Tetragonal Sr2AsBr from first principles

Sr2AsBr was derived from Sr2SbBr (I41/amd) by replacing Sb by As.

Method
We optimised the atoms and lattice with plane-wave HSE06 in VASP, keeping the symmetry. We then ran GLLB-SC (GPAW) on the result. For comparison we relaxed it with r2SCAN (VASP) and the machine-learned potential SevenNet-0.

Computing times, on virtual CPUs of a shared AMD EPYC server
Method | k-points | One run
HSE06 (VASP) | 2×2×2 | not given
r2SCAN (VASP) | 5×5×5 | not given
GLLB-SC (GPAW) | 5×5×5 | 5.5 min on 2 CPUs
r2SCANh (VASP) | 3×3×3 | not given
SevenNet-0 | n/a | under 1 s on 1 CPU
One run is the wall time to compute the 8-atom cell from scratch, at fixed geometry with those k-points, plus any analysis of its bands, orbitals and charges, which differs between methods. Semilocal runs correct the energies, forces and stresses of HSE06 (VASP) for a coarse k-mesh, and a single run's time leaves them out.

The formation energy's elemental references include the Br2 molecule. The HSE06 k-mesh is coarse, which can put its gap about 0.1 eV off.

Properties
Property | Method and value
Band gap (eV) | HSE06 gives 1.91, r2SCAN gives 1.48, GLLB-SC gives 2.91
Formation energy (eV/atom) | HSE06 gives −1.763, r2SCAN gives −1.892, SevenNet-0 gives −1.617
Volume per atom (Å³) | HSE06 gives 32.98, r2SCAN gives 32.78, SevenNet-0 gives 33.06
Bulk modulus (GPa) | HSE06 gives 29, r2SCAN gives 31, SevenNet-0 gives 39
Harmonic-mean electron mass (m_e) | r2SCAN gives 0.393, GLLB-SC gives 0.440
Harmonic-mean hole mass (m_e) | r2SCAN gives 0.64, GLLB-SC gives 0.84

In HSE06 the gap is indirect; the valence edge is mainly As p; the conduction edge is mainly Sr d.

Stability
At 0 K, PBEsol in the program GPAW finds no imaginary vibration at the zone centre.

Structure
The crystal is tetragonal (I41/amd). Its primitive cell in extended XYZ format, in Å:
8
Lattice="-3.1471 3.1471 6.6608 3.1471 -3.1471 6.6608 3.1471 3.1471 -6.6608" pbc="T T T"
Br 0 0 0
Br 0 3.147 3.33
Sr 0 0 9.701
Sr 3.147 0 0.29
Sr 3.147 0 6.371
Sr 0 0 3.62
As 3.147 0 3.33
As 0 0 6.661

Sr has 3 As at 3.04 to 3.16 and 3 Br at 3.16 to 3.62 Å.